Computed properties of NbSnBi (Cc)

NbSnBi was modelled from NbGaBi (Cc; itself made from VSn2 by substitution) by replacing Ga by Sn.

Structure relaxed by PBE in the program VASP. Also run on that structure: SCAN (VASP). Relaxed separately: the machine-learned potential PET-OMat-S.

Computing times, on virtual CPUs of a shared server
Method | k-points | One run
PBE (VASP) | 6×6×3 | 2.3 min on 6 CPUs
SCAN (VASP) | 6×6×3 | 6 min on 4 CPUs
PET-OMat-S | n/a | under 1 s on 1 CPU
One run is the wall time to compute the 12-atom cell from scratch, at fixed geometry with those k-points, plus any analysis of its bands, orbitals and charges, which differs between methods.

The density of states is a broadened average over interpolated bands, and can be 20% or more from the value at the Fermi level itself.

data_NbSnBi
_symmetry_space_group_name_H-M 'Cc'
_symmetry_Int_Tables_number 9
_cell_length_a 5.76
_cell_length_b 10.058
_cell_length_c 10.254
_cell_angle_alpha 90
_cell_angle_beta 106.13
_cell_angle_gamma 90
loop_
_atom_site_label
_atom_site_fract_x
_atom_site_fract_y
_atom_site_fract_z
Sn1 0.1227 0.4575 0.0011
Sn2 0.047 0.1257 0.8409
Nb1 0.0048 0.3781 0.2505
Nb2 0.2492 0.622 0.257
Bi1 0.1283 0.2082 0.5011
Bi2 0.1981 0.1256 0.1493

At 0 K, PET-OMat-S finds no imaginary vibration in a supercell of 48 atoms.

Formation energy (eV/atom): PBE gives −0.049, PET-OMat-S gives −0.045
Volume per atom (Å³): PBE gives 23.78, PET-OMat-S gives 23.92
Bulk modulus (GPa): PET-OMat-S gives 91
Density of states within 0.4 eV of E_F (states/eV per atom): PBE gives 0.46, SCAN gives 0.40

It has no band gap in PBE, and the states at the Fermi level are mainly Nb d.